Relaxed structures: Mg3Sn

Films of Mg3Sn with (0001) faces were cut to different thicknesses. Each has the bulk's composition, and bare surfaces. The in-plane lattice was held at the bulk's, and all atoms relaxed.

The (0001) surface of Mg3Sn (P63/mmc), 5.2 Å film, relaxed in r2SCAN:
8
Lattice="6.2878 0 0 -3.1439 5.4454 0 0 0 15.5824" pbc="T T F"
Mg 0 1.807 6.462
Sn 3.144 1.815 6.542
Mg -1.579 4.542 6.462
Mg 1.579 4.542 6.462
Sn 0 3.63 9.04
Mg 1.565 0.903 9.12
Mg 4.723 0.903 9.12
Mg 3.144 3.639 9.12

The (0001) surface of Mg3Sn (P63/mmc), 5.2 Å film, relaxed in PBEsol:
8
Lattice="6.2871 0 0 -3.1435 5.4448 0 0 0 15.5824" pbc="T T F"
Mg 0 1.801 6.461
Mg -1.583 4.544 6.461
Mg 1.583 4.544 6.461
Sn 3.144 1.815 6.57
Sn 0 3.63 9.013
Mg 1.56 0.901 9.121
Mg 4.727 0.901 9.121
Mg 3.144 3.643 9.121

The (0001) surface of Mg3Sn (P63/mmc), 7.7 Å film, relaxed in r2SCAN:
12
Lattice="6.2878 0 0 -3.1439 5.4454 0 0 0 18.1649" pbc="T T F"
Mg 0 1.825 6.479
Sn 3.144 1.815 6.491
Mg -1.564 4.533 6.479
Mg 1.564 4.533 6.479
Mg 1.578 0.911 9.082
Mg 4.71 0.911 9.082
Sn 0 3.63 9.082
Mg 3.144 3.624 9.082
Mg 0 1.825 11.686
Sn 3.144 1.815 11.674
Mg -1.564 4.533 11.686
Mg 1.564 4.533 11.686

The (0001) surface of Mg3Sn (P63/mmc), 7.7 Å film, relaxed in PBEsol:
12
Lattice="6.2871 0 0 -3.1435 5.4448 0 0 0 18.1649" pbc="T T F"
Mg 0 1.82 6.473
Sn 3.144 1.815 6.506
Mg -1.568 4.535 6.473
Mg 1.568 4.535 6.473
Mg 1.576 0.91 9.082
Mg 4.711 0.91 9.082
Sn 0 3.63 9.082
Mg 3.144 3.625 9.082
Mg 0 1.82 11.692
Sn 3.144 1.815 11.659
Mg -1.568 4.535 11.692
Mg 1.568 4.535 11.692

The (0001) surface of Mg3Sn (P63/mmc), 10.3 Å film, relaxed in r2SCAN:
16
Lattice="6.2878 0 0 -3.1439 5.4454 0 0 0 20.7473" pbc="T T F"
Mg 0 1.842 6.475
Mg -1.549 4.525 6.475
Mg 1.549 4.525 6.475
Sn 3.144 1.815 6.58
Mg 1.565 0.903 9.081
Mg 4.723 0.903 9.081
Sn 0 3.63 9.122
Mg 3.144 3.638 9.081
Sn 3.144 1.815 11.625
Mg 0 1.807 11.667
Mg -1.579 4.542 11.667
Mg 1.579 4.542 11.667
Sn 0 3.63 14.168
Mg 1.595 0.921 14.272
Mg 4.693 0.921 14.272
Mg 3.144 3.604 14.272

The (0001) surface of Mg3Sn (P63/mmc), 10.3 Å film, relaxed in PBEsol:
16
Lattice="6.2871 0 0 -3.1435 5.4448 0 0 0 20.7473" pbc="T T F"
Mg 0 1.837 6.47
Mg -1.553 4.526 6.47
Mg 1.553 4.526 6.47
Sn 3.144 1.815 6.586
Mg 1.565 0.903 9.078
Mg 4.722 0.903 9.078
Sn 0 3.63 9.122
Mg 3.144 3.638 9.078
Sn 3.144 1.815 11.625
Mg 0 1.807 11.67
Mg -1.579 4.541 11.67
Mg 1.579 4.541 11.67
Sn 0 3.63 14.161
Mg 1.591 0.918 14.278
Mg 4.696 0.918 14.278
Mg 3.144 3.608 14.278

The (0001) surface of Mg3Sn (P63/mmc), 12.9 Å film, relaxed in r2SCAN:
20
Lattice="6.2878 0 0 -3.1439 5.4454 0 0 0 23.3297" pbc="T T F"
Mg 0 1.842 6.51
Mg -1.548 4.524 6.51
Mg 1.548 4.524 6.51
Sn 3.144 1.815 6.589
Mg 1.562 0.902 9.108
Mg 4.726 0.902 9.108
Mg 3.144 3.642 9.108
Sn 0 3.63 9.186
Mg 0 1.794 11.665
Sn 3.144 1.815 11.665
Mg -1.59 4.548 11.665
Mg 1.59 4.548 11.665
Sn 0 3.63 14.144
Mg 1.562 0.902 14.221
Mg 4.726 0.902 14.221
Mg 3.144 3.642 14.221
Sn 3.144 1.815 16.74
Mg 0 1.842 16.82
Mg -1.548 4.524 16.82
Mg 1.548 4.524 16.82

The (0001) surface of Mg3Sn (P63/mmc), 12.9 Å film, relaxed in PBEsol:
20
Lattice="6.2871 0 0 -3.1435 5.4448 0 0 0 23.3297" pbc="T T F"
Mg 0 1.835 6.5
Mg -1.554 4.527 6.5
Mg 1.554 4.527 6.5
Sn 3.144 1.815 6.604
Mg 1.561 0.901 9.11
Mg 4.726 0.901 9.11
Mg 3.144 3.642 9.11
Sn 0 3.63 9.186
Mg 0 1.798 11.665
Sn 3.144 1.815 11.665
Mg -1.586 4.546 11.665
Mg 1.586 4.546 11.665
Sn 0 3.63 14.144
Mg 1.561 0.901 14.22
Mg 4.726 0.901 14.22
Mg 3.144 3.642 14.22
Sn 3.144 1.815 16.726
Mg 0 1.835 16.829
Mg -1.554 4.527 16.829
Mg 1.554 4.527 16.829
